YLuO3 (P-3m1)

This crystal was derived from La2O3 (P-3m1) by replacing La by Y, then making a 2 + 2 superlattice of Y and Lu (0001) planes.

Method
The geometry is from PBE (VASP, 520 eV cutoff) under symmetry constraints. Single-point runs followed with the hybrid HSE06@PBE (GPAW) and mBJ (VASP). Values from the machine-learned potential MACE-MPA-0 follow a separate relaxation.

Computing times, on virtual CPUs of a shared server
Method | k-points | One run
PBE (VASP) | 8×8×2 | not given
mBJ (VASP) | 8×8×2 | not given
HSE06@PBE (GPAW) | 4×4×1 | 2 min on 2 CPUs
MACE-MPA-0 | n/a | under 1 s on 1 CPU
One run is the wall time to compute the 10-atom cell from scratch, at fixed geometry with those k-points, plus any analysis of its bands, orbitals and charges, which differs between methods.

PBE (VASP): With the Lu_3 pseudopotential, Lu's bonds to O and F come out up to about 1% shorter than in all-electron runs with the same functional, and volumes up to 4% smaller.

Structure
data_YLuO3
_symmetry_space_group_name_H-M 'P-3m1'
_symmetry_Int_Tables_number 164
_cell_length_a 3.618
_cell_length_b 3.618
_cell_length_c 11.652
_cell_angle_alpha 90
_cell_angle_beta 90
_cell_angle_gamma 120
loop_
_atom_site_label
_atom_site_fract_x
_atom_site_fract_y
_atom_site_fract_z
O1 0.6667 0.3333 0.1827
O2 0.3333 0.6667 0.3288
O3 0 0 0
O4 0 0 0.5
Lu1 0.6667 0.3333 0.3777
Y1 0.3333 0.6667 0.1279

Y has 7 O at 2.18 to 2.57 Å; Lu has 7 O at 2.17 to 2.53 Å.

Properties
Property | Method and value
Band gap (eV) | PBE gives 4.22, HSE06@PBE gives 5.92, mBJ gives 5.77
Formation energy (eV/atom) | PBE gives −3.577, MACE-MPA-0 gives −3.701
Volume per atom (Å³) | PBE gives 13.21, MACE-MPA-0 gives 13.26
Bulk modulus (GPa) | PBE gives 147, MACE-MPA-0 gives 157
Harmonic-mean electron mass (m_e) | mBJ gives 1.097
Harmonic-mean hole mass (m_e) | PBE gives 0.90, mBJ gives 1.14
Shear modulus (GPa) | PBE gives 43, MACE-MPA-0 gives 53

In PBE the gap is direct in this ordered cell; the valence edge is mainly O p; the conduction edge is mainly Lu s, O s and Y s.

Stability
At 0 K, PBE finds no imaginary vibration at the zone centre.